Relaxed structures: Ta2WS6

Sheets with different numbers of (001) layers were taken from layered Ta2WS6, stacked as in the bulk. Indices refer to the conventional cell of the ordered crystal (Cm). On the hexagonal axes of the simpler crystal in which Ta and W aren't told apart, (001) is of the type {0001}. Each sheet stands free in vacuum, and its atoms and in-plane lattice relaxed.

A sheet of Ta2WS6 (Cm), 1 layer, relaxed in PBE+D3(BJ) (VASP):
9
Lattice="5.6589 -0.0001 0 -2.8294 4.9009 0 0 0 16.1256" pbc="T T F"
S 1.852 0.001 6.501
S -0.927 1.606 6.501
S 1.902 3.298 6.501
W -0.001 0.001 8.064
Ta 2.829 1.635 8.064
Ta -0.001 3.269 8.064
S 1.852 0.001 9.627
S -0.927 1.606 9.627
S 1.902 3.298 9.627

A sheet of Ta2WS6 (Cm), 2 layers, relaxed in PBE+D3(BJ) (VASP):
18
Lattice="5.6495 -0.0001 0 -2.8247 4.8927 0 0 0 22.0525" pbc="T T F"
S 1.847 0.002 6.485
S -0.925 1.603 6.486
S 1.9 3.294 6.485
W -0.001 0.002 8.059
Ta 2.823 1.633 8.052
Ta -0.001 3.264 8.052
S 1.851 0.002 9.612
S -0.928 1.607 9.612
S 1.897 3.29 9.612
S 3.779 0.031 12.442
S 0.908 1.635 12.442
S -1.869 3.238 12.442
Ta 1.881 0.004 14.003
W -0.944 1.635 13.997
Ta 1.881 3.266 14.003
S 3.781 0.034 15.568
S 0.905 1.635 15.568
S -1.868 3.236 15.568
